Relaxed structures: La4MnOSe6

In La4MnOSe6, one Se atom in 12 (5-fold site) was replaced by S or Sb. All runs used one cell of 24 atoms, in which the atoms and the lattice relaxed.

La4MnOSe6 (P63mc), spin-polarized, relaxed in PBEsol (VASP):
{"group": "P6_3mc", "cell": {"a": 9.655, "c": 7.006}, "sites": [["La", "2b", "1/3", "2/3", 0.4979], ["La", "6c", 0.1994, 0.3988, 0.0474], ["Mn", "2a", 0, 0, 0.2248], ["O", "2b", "1/3", "2/3", 0.1614], ["Se", "6c", 0.0561, 0.5281, 0.7613], ["Se", "6c", 0.125, 0.2501, 0.4465]]}

S substituting for Se (5-fold site) in La4MnOSe6 (P63mc), 1 in 12, spin-polarized, relaxed in PBEsol (VASP):
24
Lattice="-0.0035 0.002 -6.9931 4.8596 -8.3361 0.0049 -4.7895 -8.2957 0" pbc="T T T"
La 0.091 -11.114 -6.989
La -1.916 -6.701 -6.686
La 1.956 -6.66 -6.652
La 0.055 -3.286 -6.686
O 0.013 -5.538 -5.884
Mn 4.852 -8.332 -5.43
Se 2.08 -12.262 -5.153
Se -1.959 -12.206 -5.163
Se 0.012 -8.792 -5.163
Se -2.982 -7.267 -3.872
Se 3.041 -7.286 -3.877
Se 0.013 -2.079 -3.872
La -0.01 -5.524 -3.534
La 0.055 -13.319 -3.166
La 1.983 -9.98 -3.166
La -1.904 -9.961 -3.094
O 0.055 -11.093 -2.35
Mn -4.754 -8.316 -1.875
Se 0.033 -7.855 -1.676
Se -1.99 -4.382 -1.659
Se 2.03 -4.397 -1.676
Se 0.061 -14.537 -0.357
Se 3.041 -9.376 -0.357
S -3.061 -9.293 -0.427

S substituting for Se (5-fold site) in La4MnOSe6 (P63mc), 1 in 12, spin-polarized, relaxed in r2SCAN (VASP):
24
Lattice="-0.0045 0.0026 -7.0946 4.9353 -8.4683 0.0063 -4.8661 -8.4284 0" pbc="T T T"
La 0.102 -11.297 -7.077
La -1.94 -6.799 -6.779
La 0.053 -3.349 -6.779
La 1.979 -6.761 -6.745
O 0.015 -5.628 -5.949
Mn -4.864 -8.43 -5.547
Se -1.964 -12.383 -5.232
Se 2.083 -12.441 -5.21
Se 0.01 -8.965 -5.232
Se -3.033 -7.384 -3.938
Se 3.095 -7.406 -3.945
Se 0.012 -2.11 -3.938
La -0.011 -5.612 -3.567
La 0.049 -13.522 -3.212
La 2.003 -10.139 -3.212
La -1.929 -10.124 -3.136
O 0.055 -11.27 -2.369
Mn -4.839 -8.444 -1.938
Se 0.027 -7.951 -1.69
Se -1.993 -4.468 -1.672
Se 2.033 -4.476 -1.69
Se 0.059 -14.77 -0.375
Se 3.089 -9.523 -0.375
S -3.121 -9.436 -0.434

Sb substituting for Se (5-fold site) in La4MnOSe6 (P63mc), 1 in 12, spin-polarized, relaxed in PBEsol (VASP):
24
Lattice="0.0133 -0.0077 -7.0128 4.7356 -8.4069 -0.0181 -4.9128 -8.5092 0" pbc="T T T"
La 1.885 -6.761 -6.693
La -1.989 -6.729 -6.63
La -0.08 -3.422 -6.63
O -0.011 -5.667 -5.819
Mn -4.836 -8.554 -5.414
Se -2.077 -12.474 -5.27
Se -0.062 -8.983 -5.27
Se 1.928 -12.459 -5.126
Se 2.982 -7.395 -3.881
Se -3.088 -7.418 -3.83
Se -0.032 -2.126 -3.83
La -0.127 -5.6 -3.469
La -2.038 -10.169 -3.302
La -0.172 -13.539 -3.194
La 1.814 -10.1 -3.194
O -0.136 -11.267 -2.424
Mn 4.687 -8.379 -2.024
Se -0.075 -7.938 -1.699
Se 1.924 -4.475 -1.699
Se -2.138 -4.439 -1.615
Se -0.157 -14.843 -0.429
Se 2.95 -9.461 -0.429
Sb -3.118 -9.546 -0.326
La -0.007 -11.341 -0.077

Sb substituting for Se (5-fold site) in La4MnOSe6 (P63mc), 1 in 12, spin-polarized, relaxed in r2SCAN (VASP):
24
Lattice="0.0039 -0.0022 -7.137 4.8118 -8.5415 -0.0053 -4.9913 -8.6452 0" pbc="T T T"
La 1.895 -6.858 -6.81
La -2.023 -6.833 -6.748
La -0.085 -3.477 -6.748
O -0.017 -5.754 -5.907
Mn -4.934 -8.678 -5.512
Se -2.079 -12.642 -5.345
Se -0.074 -9.169 -5.345
Se 1.936 -12.645 -5.195
Se 3.005 -7.499 -3.969
Se -3.143 -7.532 -3.906
Se -0.04 -2.157 -3.906
La -0.135 -5.686 -3.52
La -2.066 -10.334 -3.339
La -0.178 -13.743 -3.24
La 1.831 -10.265 -3.24
O -0.139 -11.447 -2.435
Mn 4.755 -8.509 -2.085
Se -0.07 -8.024 -1.717
Se 1.923 -4.572 -1.717
Se -2.149 -4.523 -1.629
Se -0.16 -15.079 -0.443
Se 2.997 -9.612 -0.443
Sb -3.179 -9.692 -0.322
La 0.019 -11.538 -0.052
